Relaxed structures: Co8Ge

One point defect at a time was put into Co8Ge: Co vacancy (next to 11 Co and 1 Ge); C interstitial. The perfect cell has 27 atoms. Its lattice was held, and the atoms relaxed.

Co8Ge (I4/mmm), spin-polarized, relaxed in r2SCAN+rVV10:
{"group": "I4/mmm", "cell": {"a": 7.488, "c": 3.536}, "sites": [["Co", "8h", 0.1716, 0.1716, 0.5], ["Co", "8i", 0, 0.3392, 0], ["Ge", "2a", 0, 0, 0]]}

A neutral Co vacancy (next to 11 Co and 1 Ge) in Co8Ge (I4/mmm), 27-atom cell, spin-polarized, relaxed in r2SCAN:
{"group": "Imm2", "cell": {"a": 7.518, "b": 10.646, "c": 7.518}, "sites": [["Co", "2a", 0, 0, 0.6613], ["Co", "4c", 0.1623, 0.5, 0.501], ["Co", "4c", 0.1724, 0.5, 0.1705], ["Co", "4c", 0.1751, 0.5, 0.8281], ["Co", "4d", 0, 0.3331, 0.6613], ["Co", "4d", 0, 0.3333, 0.3386], ["Co", "8e", 0.1604, 0.1652, 0.498], ["Co", "8e", 0.1702, 0.1681, 0.1707], ["Co", "8e", 0.1708, 0.1657, 0.8285], ["Ge", "2a", 0, 0, 0.0134], ["Ge", "4d", 0, 0.3352, 0.9991]]}

A neutral Co vacancy (next to 11 Co and 1 Ge) in Co8Ge (I4/mmm), 27-atom cell, spin-polarized, relaxed in PBEsol:
{"group": "Imm2", "cell": {"a": 7.401, "b": 10.467, "c": 7.401}, "sites": [["Co", "2a", 0, 0, 0.6591], ["Co", "4c", 0.1617, 0.5, 0.5014], ["Co", "4c", 0.1721, 0.5, 0.1701], ["Co", "4c", 0.1757, 0.5, 0.8282], ["Co", "4d", 0, 0.3324, 0.6599], ["Co", "4d", 0, 0.3333, 0.3396], ["Co", "8e", 0.1593, 0.164, 0.4979], ["Co", "8e", 0.1705, 0.1647, 0.8298], ["Co", "8e", 0.1717, 0.1691, 0.1704], ["Ge", "2a", 0, 0, 0.0137], ["Ge", "4d", 0, 0.3345, 0.9987]]}

A neutral Co vacancy (next to 11 Co and 1 Ge) in Co8Ge (I4/mmm), 27-atom cell, spin-polarized, relaxed in r2SCAN+rVV10:
{"group": "Imm2", "cell": {"a": 7.488, "b": 10.609, "c": 7.488}, "sites": [["Co", "2a", 0, 0, 0.3393], ["Co", "4c", 0.1623, 0.5, 0.499], ["Co", "4c", 0.1722, 0.5, 0.8294], ["Co", "4c", 0.1757, 0.5, 0.1719], ["Co", "4d", 0, 0.3332, 0.3388], ["Co", "4d", 0, 0.3334, 0.6614], ["Co", "8e", 0.1602, 0.1651, 0.5022], ["Co", "8e", 0.1702, 0.1683, 0.8292], ["Co", "8e", 0.1707, 0.1655, 0.1714], ["Ge", "2a", 0, 0, 0.9857], ["Ge", "4d", 0, 0.3353, 0.0012]]}

A neutral C interstitial in Co8Ge (I4/mmm), 27-atom cell, spin-polarized, relaxed in r2SCAN:
{"group": "Imm2", "cell": {"a": 7.518, "b": 10.646, "c": 7.518}, "sites": [["C", "2b", 0, 0.5, 0.3394], ["Co", "2a", 0, 0, 0.34], ["Co", "2a", 0, 0, 0.6613], ["Co", "4c", 0.1723, 0.5, 0.8276], ["Co", "4c", 0.1761, 0.5, 0.1644], ["Co", "4c", 0.1767, 0.5, 0.5061], ["Co", "4d", 0, 0.3262, 0.3372], ["Co", "4d", 0, 0.3317, 0.6622], ["Co", "8e", 0.1603, 0.1658, 0.5], ["Co", "8e", 0.1672, 0.1697, 0.8276], ["Co", "8e", 0.1722, 0.1674, 0.173], ["Ge", "2a", 0, 0, 0.0016], ["Ge", "4d", 0, 0.3349, 0.0015]]}

A neutral C interstitial in Co8Ge (I4/mmm), 27-atom cell, spin-polarized, relaxed in PBEsol:
{"group": "Imm2", "cell": {"a": 7.401, "b": 10.467, "c": 7.401}, "sites": [["C", "2a", 0, 0, 0.675], ["Co", "2b", 0, 0.5, 0.3498], ["Co", "2b", 0, 0.5, 0.6717], ["Co", "4c", 0.1714, 0, 0.1832], ["Co", "4c", 0.1748, 0, 0.5034], ["Co", "4c", 0.176, 0, 0.8502], ["Co", "4d", 0, 0.1677, 0.3483], ["Co", "4d", 0, 0.1743, 0.6762], ["Co", "8e", 0.1607, 0.3331, 0.5119], ["Co", "8e", 0.1679, 0.3307, 0.1838], ["Co", "8e", 0.1717, 0.3331, 0.8397], ["Ge", "2b", 0, 0.5, 0.0118], ["Ge", "4d", 0, 0.1676, 0.0138]]}

A neutral C interstitial in Co8Ge (I4/mmm), 27-atom cell, spin-polarized, relaxed in r2SCAN+rVV10:
{"group": "Imm2", "cell": {"a": 7.488, "b": 10.609, "c": 7.488}, "sites": [["C", "2a", 0, 0, 0.6607], ["Co", "2b", 0, 0.5, 0.3384], ["Co", "2b", 0, 0.5, 0.66], ["Co", "4c", 0.172, 0, 0.1723], ["Co", "4c", 0.1762, 0, 0.836], ["Co", "4c", 0.177, 0, 0.4937], ["Co", "4d", 0, 0.1683, 0.3376], ["Co", "4d", 0, 0.174, 0.6628], ["Co", "8e", 0.1604, 0.3342, 0.5], ["Co", "8e", 0.1671, 0.3303, 0.1723], ["Co", "8e", 0.1721, 0.3327, 0.8271], ["Ge", "2b", 0, 0.5, 0.9986], ["Ge", "4d", 0, 0.1654, 0.9986]]}
